Relaxed structures: Pd7Sn3

Biaxial strain was applied to Pd7Sn3 in the (001) plane. Positive strain is tensile. Indices refer to the conventional cell of the ordered crystal (C2/m). The atoms and the rest of the lattice relaxed, so that the only stress is the imposed one.

Pd7Sn3 (C2/m), relaxed in PBEsol:
{"group": "C2/m", "cell": {"a": 14.406, "b": 4.07, "c": 5.645, "beta": 102.96}, "sites": [["Pd", "2a", 0, 0, 0], ["Pd", "4i", 0.0904, 0.5, 0.3273], ["Pd", "4i", 0.1119, 0.5, 0.8398], ["Pd", "4i", 0.2022, 0, 0.6266], ["Sn", "2c", 0, 0, 0.5], ["Sn", "4i", 0.1914, 0, 0.1443]]}

Pd7Sn3 (C2/m), relaxed in HSE03:
{"group": "C2/m", "cell": {"a": 14.319, "b": 4.198, "c": 5.691, "beta": 104.79}, "sites": [["Pd", "2a", 0, 0, 0], ["Pd", "4i", 0.0868, 0.5, 0.3433], ["Pd", "4i", 0.1195, 0.5, 0.8654], ["Pd", "4i", 0.2025, 0, 0.6387], ["Sn", "2c", 0, 0, 0.5], ["Sn", "4i", 0.1911, 0, 0.1599]]}

Pd7Sn3 (C2/m), relaxed in HSE06:
{"group": "C2/m", "cell": {"a": 14.3, "b": 4.194, "c": 5.687, "beta": 104.77}, "sites": [["Pd", "2a", 0, 0, 0], ["Pd", "4i", 0.0866, 0.5, 0.3437], ["Pd", "4i", 0.1197, 0.5, 0.8661], ["Pd", "4i", 0.2025, 0, 0.639], ["Sn", "2c", 0, 0, 0.5], ["Sn", "4i", 0.1911, 0, 0.1604]]}

Pd7Sn3 (C2/m), +1% biaxial strain in the (001) plane, relaxed in r2SCAN:
{"group": "C2/m", "cell": {"a": 14.557, "b": 4.184, "c": 5.664, "beta": 105.23}, "sites": [["Pd", "2a", 0, 0, 0], ["Pd", "4i", 0.0872, 0.5, 0.3378], ["Pd", "4i", 0.1176, 0.5, 0.8581], ["Pd", "4i", 0.2026, 0, 0.6368], ["Sn", "2c", 0, 0, 0.5], ["Sn", "4i", 0.1911, 0, 0.1553]]}

Pd7Sn3 (C2/m), +1% biaxial strain in the (001) plane, relaxed in PBEsol:
{"group": "C2/m", "cell": {"a": 14.551, "b": 4.111, "c": 5.604, "beta": 103.74}, "sites": [["Pd", "2a", 0, 0, 0], ["Pd", "4i", 0.0902, 0.5, 0.3292], ["Pd", "4i", 0.1123, 0.5, 0.8421], ["Pd", "4i", 0.2027, 0, 0.6308], ["Sn", "2c", 0, 0, 0.5], ["Sn", "4i", 0.191, 0, 0.1455]]}

Pd7Sn3 (C2/m), +1% biaxial strain in the (001) plane, relaxed in HSE03:
{"group": "C2/m", "cell": {"a": 14.462, "b": 4.241, "c": 5.655, "beta": 105.72}, "sites": [["Pd", "2a", 0, 0, 0], ["Pd", "4i", 0.0861, 0.5, 0.3447], ["Pd", "4i", 0.1204, 0.5, 0.8684], ["Pd", "4i", 0.2026, 0, 0.6429], ["Sn", "2c", 0, 0, 0.5], ["Sn", "4i", 0.1911, 0, 0.1617]]}

Pd7Sn3 (C2/m), +1% biaxial strain in the (001) plane, relaxed in HSE06:
{"group": "C2/m", "cell": {"a": 14.443, "b": 4.237, "c": 5.651, "beta": 105.69}, "sites": [["Pd", "2a", 0, 0, 0], ["Pd", "4i", 0.0859, 0.5, 0.345], ["Pd", "4i", 0.1206, 0.5, 0.8691], ["Pd", "4i", 0.2027, 0, 0.6432], ["Sn", "2c", 0, 0, 0.5], ["Sn", "4i", 0.1911, 0, 0.1622]]}

Pd7Sn3 (C2/m), +2% biaxial strain in the (001) plane, relaxed in r2SCAN:
{"group": "C2/m", "cell": {"a": 14.706, "b": 4.225, "c": 5.633, "beta": 106.41}, "sites": [["Pd", "2a", 0, 0, 0], ["Pd", "4i", 0.0866, 0.5, 0.3396], ["Pd", "4i", 0.1185, 0.5, 0.8623], ["Pd", "4i", 0.2024, 0, 0.6422], ["Sn", "2c", 0, 0, 0.5], ["Sn", "4i", 0.1911, 0, 0.1585]]}

Pd7Sn3 (C2/m), +2% biaxial strain in the (001) plane, relaxed in PBEsol:
{"group": "C2/m", "cell": {"a": 14.698, "b": 4.152, "c": 5.581, "beta": 105.41}, "sites": [["Pd", "2a", 0, 0, 0], ["Pd", "4i", 0.09, 0.5, 0.3323], ["Pd", "4i", 0.1133, 0.5, 0.8474], ["Pd", "4i", 0.2026, 0, 0.6374], ["Sn", "2c", 0, 0, 0.5], ["Sn", "4i", 0.1908, 0, 0.1496]]}

Pd7Sn3 (C2/m), +2% biaxial strain in the (001) plane, relaxed in HSE03:
{"group": "C2/m", "cell": {"a": 14.619, "b": 4.283, "c": 5.637, "beta": 107.65}, "sites": [["Pd", "2a", 0, 0, 0], ["Pd", "4i", 0.0848, 0.5, 0.3461], ["Pd", "4i", 0.122, 0.5, 0.8761], ["Pd", "4i", 0.201, 0, 0.6507], ["Sn", "2c", 0, 0, 0.5], ["Sn", "4i", 0.1918, 0, 0.1687]]}

Pd7Sn3 (C2/m), +2% biaxial strain in the (001) plane, relaxed in HSE06:
{"group": "C2/m", "cell": {"a": 14.6, "b": 4.279, "c": 5.633, "beta": 107.65}, "sites": [["Pd", "2a", 0, 0, 0], ["Pd", "4i", 0.0845, 0.5, 0.3465], ["Pd", "4i", 0.1224, 0.5, 0.8772], ["Pd", "4i", 0.201, 0, 0.6511], ["Sn", "2c", 0, 0, 0.5], ["Sn", "4i", 0.1918, 0, 0.1695]]}

Pd7Sn3 (C2/m), +3% biaxial strain in the (001) plane, relaxed in r2SCAN:
{"group": "C2/m", "cell": {"a": 14.865, "b": 4.267, "c": 5.624, "beta": 108.8}, "sites": [["Pd", "2a", 0, 0, 0], ["Pd", "4i", 0.0857, 0.5, 0.3433], ["Pd", "4i", 0.1199, 0.5, 0.8732], ["Pd", "4i", 0.1992, 0, 0.6543], ["Sn", "2c", 0, 0, 0.5], ["Sn", "4i", 0.1921, 0, 0.1706]]}

Pd7Sn3 (C2/m), +3% biaxial strain in the (001) plane, relaxed in PBEsol:
{"group": "C2/m", "cell": {"a": 14.851, "b": 4.193, "c": 5.571, "beta": 107.84}, "sites": [["Pd", "2a", 0, 0, 0], ["Pd", "4i", 0.0907, 0.5, 0.3364], ["Pd", "4i", 0.1137, 0.5, 0.855], ["Pd", "4i", 0.2006, 0, 0.6482], ["Sn", "2c", 0, 0, 0.5], ["Sn", "4i", 0.1913, 0, 0.1585]]}

Pd7Sn3 (C2/m), +3% biaxial strain in the (001) plane, relaxed in HSE03:
{"group": "C2/m", "cell": {"a": 14.769, "b": 4.325, "c": 5.614, "beta": 109.07}, "sites": [["Pd", "2a", 0, 0, 0], ["Pd", "4i", 0.084, 0.5, 0.3471], ["Pd", "4i", 0.123, 0.5, 0.8814], ["Pd", "4i", 0.199, 0, 0.6564], ["Sn", "2c", 0, 0, 0.5], ["Sn", "4i", 0.1928, 0, 0.1744]]}

Pd7Sn3 (C2/m), +3% biaxial strain in the (001) plane, relaxed in HSE06:
{"group": "C2/m", "cell": {"a": 14.745, "b": 4.321, "c": 5.606, "beta": 108.79}, "sites": [["Pd", "2a", 0, 0, 0], ["Pd", "4i", 0.0836, 0.5, 0.347], ["Pd", "4i", 0.1233, 0.5, 0.8811], ["Pd", "4i", 0.1996, 0, 0.6551], ["Sn", "2c", 0, 0, 0.5], ["Sn", "4i", 0.1926, 0, 0.173]]}

Pd7Sn3 (C2/m), +3% biaxial strain in the (001) plane, other dimensions held, relaxed in r2SCAN:
{"group": "C2/m", "cell": {"a": 14.841, "b": 4.267, "c": 5.701, "beta": 103.96}, "sites": [["Pd", "2a", 0, 0, 0], ["Pd", "4i", 0.0831, 0.5, 0.3419], ["Pd", "4i", 0.1215, 0.5, 0.8657], ["Pd", "4i", 0.2048, 0, 0.6387], ["Sn", "2c", 0, 0, 0.5], ["Sn", "4i", 0.1894, 0, 0.1582]]}

Pd7Sn3 (C2/m), +3% biaxial strain in the (001) plane, other dimensions held, relaxed in PBEsol:
{"group": "C2/m", "cell": {"a": 14.839, "b": 4.193, "c": 5.653, "beta": 103.34}, "sites": [["Pd", "2a", 0, 0, 0], ["Pd", "4i", 0.0874, 0.5, 0.3332], ["Pd", "4i", 0.1152, 0.5, 0.8489], ["Pd", "4i", 0.2043, 0, 0.634], ["Sn", "2c", 0, 0, 0.5], ["Sn", "4i", 0.1895, 0, 0.1495]]}

Pd7Sn3 (C2/m), +3% biaxial strain in the (001) plane, other dimensions held, relaxed in HSE03:
{"group": "C2/m", "cell": {"a": 14.745, "b": 4.325, "c": 5.701, "beta": 105.16}, "sites": [["Pd", "2a", 0, 0, 0], ["Pd", "4i", 0.0821, 0.5, 0.3475], ["Pd", "4i", 0.1245, 0.5, 0.8758], ["Pd", "4i", 0.2043, 0, 0.6444], ["Sn", "2c", 0, 0, 0.5], ["Sn", "4i", 0.1899, 0, 0.1643]]}

Pd7Sn3 (C2/m), +3% biaxial strain in the (001) plane, other dimensions held, relaxed in HSE06:
{"group": "C2/m", "cell": {"a": 14.726, "b": 4.321, "c": 5.697, "beta": 105.14}, "sites": [["Pd", "2a", 0, 0, 0], ["Pd", "4i", 0.0819, 0.5, 0.3478], ["Pd", "4i", 0.1248, 0.5, 0.8764], ["Pd", "4i", 0.2044, 0, 0.6446], ["Sn", "2c", 0, 0, 0.5], ["Sn", "4i", 0.1898, 0, 0.1647]]}
